Relaxed structures: ZnFe15

A second Zn atom was put on Fe sites at different distances from the first, in Zn-doped Fe. All runs used one cell of 16 atoms, in which the atoms and the lattice relaxed.

ZnFe15 (Pm-3m), spin-polarized, relaxed in r2SCAN (VASP):
{"group": "Pm-3m", "cell": {"a": 5.736}, "sites": [["Fe", "1b", 0.5, 0.5, 0.5], ["Fe", "3c", 0, 0.5, 0.5], ["Fe", "3d", 0, 0, 0.5], ["Fe", "8g", 0.2519, 0.2519, 0.2519], ["Zn", "1a", 0, 0, 0]]}

ZnFe15 (Pm-3m), spin-polarized, relaxed in PBEsol (GPAW):
{"group": "Pm-3m", "cell": {"a": 5.624}, "sites": [["Fe", "1b", 0.5, 0.5, 0.5], ["Fe", "3c", 0, 0.5, 0.5], ["Fe", "3d", 0, 0, 0.5], ["Fe", "8g", 0.2526, 0.2526, 0.2526], ["Zn", "1a", 0, 0, 0]]}

ZnFe7 (R-3m), close pair, spin-polarized, relaxed in r2SCAN (VASP):
{"group": "R-3m", "cell": {"a": 8.146, "c": 9.95}, "sites": [["Fe", "6c", 0, 0, 0.3748], ["Fe", "18h", 0.0033, 0.5016, 0.1247], ["Fe", "18h", 0.0036, 0.5018, 0.3741], ["Zn", "6c", 0, 0, 0.1252]]}

ZnFe7 (R-3m), close pair, spin-polarized, relaxed in PBEsol (GPAW):
{"group": "R-3m", "cell": {"a": 7.982, "c": 9.756}, "sites": [["Fe", "6c", 0, 0, 0.3772], ["Fe", "18h", 0.003, 0.5015, 0.125], ["Fe", "18h", 0.0059, 0.5029, 0.3738], ["Zn", "6c", 0, 0, 0.1257]]}

ZnFe7 (P4/mmm), middle pair, spin-polarized, relaxed in r2SCAN (VASP):
{"group": "P4/mmm", "cell": {"a": 4.075, "c": 5.736}, "sites": [["Fe", "1b", 0, 0, 0.5], ["Fe", "1c", 0.5, 0.5, 0], ["Fe", "1d", 0.5, 0.5, 0.5], ["Fe", "4i", 0, 0.5, 0.255], ["Zn", "1a", 0, 0, 0]]}

ZnFe7 (P4/mmm), middle pair, spin-polarized, relaxed in PBEsol (GPAW):
{"group": "P4/mmm", "cell": {"a": 4.006, "c": 5.658}, "sites": [["Fe", "1b", 0, 0, 0.5], ["Fe", "1c", 0.5, 0.5, 0], ["Fe", "1d", 0.5, 0.5, 0.5], ["Fe", "4i", 0, 0.5, 0.2571], ["Zn", "1a", 0, 0, 0]]}

ZnFe7 (Im-3m), far pair, spin-polarized, relaxed in r2SCAN (VASP):
{"group": "Im-3m", "cell": {"a": 5.745}, "sites": [["Fe", "6b", 0, 0, 0.5], ["Fe", "8c", 0.25, 0.25, 0.25], ["Zn", "2a", 0, 0, 0]]}

ZnFe7 (Im-3m), far pair, spin-polarized, relaxed in PBEsol (GPAW):
{"group": "Im-3m", "cell": {"a": 5.661}, "sites": [["Fe", "6b", 0, 0, 0.5], ["Fe", "8c", 0.25, 0.25, 0.25], ["Zn", "2a", 0, 0, 0]]}
